LaCuAl2Ga (I4mm)

LaCuAl2Ga was derived from LaCuGa3 (I4mm) by replacing 66.7% of the Ga by Al in an ordered pattern.

Method
The geometry is from r2SCAN (our DFT code, 500 eV cutoff) under symmetry constraints. Values from the hybrid HSE06 (our DFT code) and PBEsol (our DFT code) follow a separate relaxation.

Computing times, on virtual CPUs of a shared AMD EPYC server
Method | k-points | One run
r2SCAN (our DFT code) | 10×10×10 | 40 s on 1 CPU
r2SCAN (VASP) | 10×10×10 | not given
PBEsol (our DFT code) | 10×10×10 | 40 s on 1 CPU
r2SCAN+SOC (our DFT code) | 10×10×10 | 1.8 min on 1 CPU
rMS-RPBEl (VASP) | 10×10×10 | not given
HSE06 (our DFT code) | 8×8×8 | 46 s on 4 CPUs
One run is the wall time to compute the 5-atom cell from scratch, at fixed geometry with those k-points, plus any analysis of its bands, orbitals and charges, which differs between methods.

HSE06 tends to make a metal's bands too wide and its moments too large, so a GGA is often nearer to measurement. The density of states is a broadened average over interpolated bands, and can be 20% or more from the value at the Fermi level itself.

Structure
The crystal is tetragonal (I4mm). Its primitive cell in JSON:
{"lattice_angstrom": [[-2.1237, 2.1162, -5.3643], [-2.1162, -2.1237, -5.3643], [-4.2399, -0.0074, 0.0]], "species": ["Cu", "Ga", "Al", "Al", "La"], "fractional": [[0.3746, 0.3746, 0.6254], [0.603, 0.603, 0.397], [0.2576, 0.2576, 0.2424], [0.7576, 0.7576, 0.7424], [0.0102, 0.0102, 0.9898]]}

Properties
Formation energy (eV/atom): r2SCAN gives −0.597, HSE06 gives −0.609, PBEsol gives −0.555
Volume per atom (Å³): r2SCAN gives 19.29, HSE06 gives 19.43, PBEsol gives 18.86
Bulk modulus (GPa): HSE06 gives 85, PBEsol gives 90
Density of states at E_F (states/eV per atom): r2SCAN gives 0.27, HSE06 gives 0.23, PBEsol gives 0.29
Shear modulus (GPa): HSE06 gives 60, PBEsol gives 59
Debye temperature from elasticity (K): HSE06 gives 401, PBEsol gives 396

It has no band gap in r2SCAN. It has none in HSE06 either.

Stability
At 0 K, r2SCAN finds no imaginary vibration at the zone centre.